Orthorhombic AgFeZn2F7 from first principles

The starting structure is that of NaCdZn2F7 (Imma), with Cd replaced by Fe, and Na replaced by Ag.

Method
VASP relaxed the atoms and the lattice in PBE+U, with PBE PAW potentials (F, Fe_pv, Zn, Ag), a 520 eV cutoff, Gaussian smearing of 0.05 eV, U = 5.3 eV on Fe d and 4×4×4 k-points along the computed cell's own vectors. r2SCAN was run once at that geometry, with no U, from the same starting spins. The spins are collinear and spin–orbit coupling is left out, so no moment has an orbital part. An atom's moment is the part within a sphere round it, so the atoms' moments needn't add up to the cell's. In a test, such moments on V to Ni lay typically 0.2 to 0.4 μB from measured ordered moments. In a test, a search of spin orders like the one below ended with antiparallel spins for three in four known antiferromagnets, and with parallel ones for seven in eight ferromagnets.

Computing times, on virtual CPUs of a shared server
Method | k-points | Work | Runs | Total CPU time
PBE+U (VASP) | 4×4×4 | 1 cell of 22 atoms, relaxed | 5 | 4.4 h
r2SCAN (VASP) | 4×4×4 | 1 cell of 22 atoms, fixed geometry | 1 | 2.3 h
A total includes any relaxation, mostly from another method's geometry, and further runs for band edges, spin states, other properties or references, whose cells and meshes can differ.

The PBE+U formation energy is against the pure elements, each relaxed by the same method but with no U on Fe. It includes the fitted corrections of Wang et al. (2021) that the Materials Project uses: −0.462 eV for each F and −2.256 eV for each Fe. In a test on known compounds, such values lay typically 0.05 eV per atom from measured enthalpies, and over 0.18 in one case of ten. It doesn't show whether the crystal is stable against other compounds.

Results
Net spin moment of the 22-atom cell: PBE+U gives 0.00 μB, r2SCAN gives 0.00 μB
Formation energy: PBE+U gives −2.304 eV/atom
Volume: PBE+U gives 13.12 Å³ per atom

In PBE+U the state given has antiparallel spins that cancel, and a gap at the computed k-points. Its spins started with sizes of 5 μB on Fe. The crystal was first relaxed from a start with parallel spins, and one other pattern of signs was then tried at that geometry. That lay 5 meV per atom of Fe below the first state, so it was relaxed in its turn and is the one given. The first had parallel spins, with a net moment of 8.00 μB for this cell. So small a difference leaves the true order open. The relaxation kept the symmetry of the atoms and their starting spins. Any distortions of under 0.02 Å were then averaged out.

Structure
The crystal is orthorhombic (Imma). Its 22-atom cell in POSCAR format:
AgFeZn2F7
1.0
-3.5667 3.7592 5.3806
3.5667 -3.7592 5.3806
3.5667 3.7592 -5.3806
F Fe Zn Ag
14 2 4 2
Direct
0.8406 0.6146 0.6883
0.4262 0.1522 0.8117
0.8215 0.5715 0.25
0.4367 0.1867 0.25
0.8406 0.1522 0.226
0.4262 0.6146 0.274
0.1594 0.3854 0.3117
0.5738 0.8478 0.1883
0.1785 0.4285 0.75
0.5633 0.8133 0.75
0.1594 0.8478 0.774
0.5738 0.3854 0.726
0.1787 0.9287 0.25
0.8213 0.0713 0.75
0 0 0
0.5 0 0.5
0.5 0.5 0.5
0.5 0 0
0.5 0.5 0
0 0.5 0.5
0 0 0.5
0 0.5 0

Spin moments in μB, in the same order of atoms:
PBE+U: 0.01 −0.01 0.00 0.00 0.01 −0.01 0.01 −0.01 0.00 0.00 0.01 −0.01 0.00 0.00 3.80 −3.80 0.00 0.00 0.00 0.00 0.00 0.00
r2SCAN: 0.02 −0.02 0.00 0.00 0.02 −0.02 0.02 −0.02 0.00 0.00 0.02 −0.02 0.00 0.00 3.72 −3.72 0.00 0.00 0.00 0.00 0.00 0.00